Computed properties of Cu4SnTe4 (I-42m)

Cu4SnTe4 was derived from Cu4TiS4 (I-42m) by replacing S by Te, then replacing Ti by Sn.

r2SCAN: meta-GGA DFT (our DFT code), gave the structure
PBEsol: plane-wave DFT (our DFT code), relaxed for itself
PET-OMAD-S: machine-learned potential, relaxed for itself
BEEF-vdW: plane-wave DFT (VASP), relaxed for itself

Computing times, on virtual CPUs of a shared AMD EPYC server
Method | k-points | One run
r2SCAN (our DFT code) | 7×7×7 | 1.9 min on 1 CPU
PBEsol (our DFT code) | 7×7×7 | 72 s on 1 CPU
BEEF-vdW (VASP) | 7×7×7 | not given
r2SCAN+SOC (our DFT code) | 7×7×7 | 2.5 min on 2 CPUs
HSE06 (VASP) | 4×4×4 | not given
PET-OMAD-S | n/a | under 1 s on 1 CPU
One run is the wall time to compute the 9-atom cell from scratch, at fixed geometry with those k-points, plus any analysis of its bands, orbitals and charges, which differs between methods.

BEEF-vdW is a GGA with nonlocal correlation for dispersion forces, fitted with surface chemistry in mind. The density of states is a broadened average over interpolated bands, and can be 20% or more from the value at the Fermi level itself.

The crystal is tetragonal (I-42m). Its primitive cell in extended XYZ format, in Å:
9
Lattice="-2.9935 2.9935 6.236 2.9935 -2.9935 6.236 2.9935 2.9935 -6.236" pbc="T T T"
Te -1.322 1.322 7.882
Te 1.322 1.322 4.59
Te 1.322 -1.322 7.882
Te 1.672 1.672 -1.646
Sn 0 0 0
Cu 2.994 0 0
Cu 0 2.994 0
Cu 0 0 2.731
Cu 0 0 9.741

At 0 K, r2SCAN finds no imaginary vibration at the zone centre, though PET-OMAD-S finds a vibration that is very soft or unstable.

Property | r2SCAN | PBEsol | PET-OMAD-S | BEEF-vdW
Formation energy (eV/atom) | −0.005 | 0.038 | 0.053 | 0.002
Volume per atom (Å³) | 24.84 | 23.90 | 24.08 | 26.29
Bulk modulus (GPa) | n/a | 56 | 53 | n/a
Density of states at E_F (states/eV per atom) | 0.38 | 0.41 | n/a | 0.48
Shear modulus (GPa) | n/a | 16 | 12 | n/a
Debye temperature from elasticity (K) | n/a | 179 | 158 | n/a
Highest phonon at Γ (cm⁻¹) | 186 | 187 | 189 | n/a

It has no band gap in r2SCAN, and the states at the Fermi level are mainly Te p and Cu d.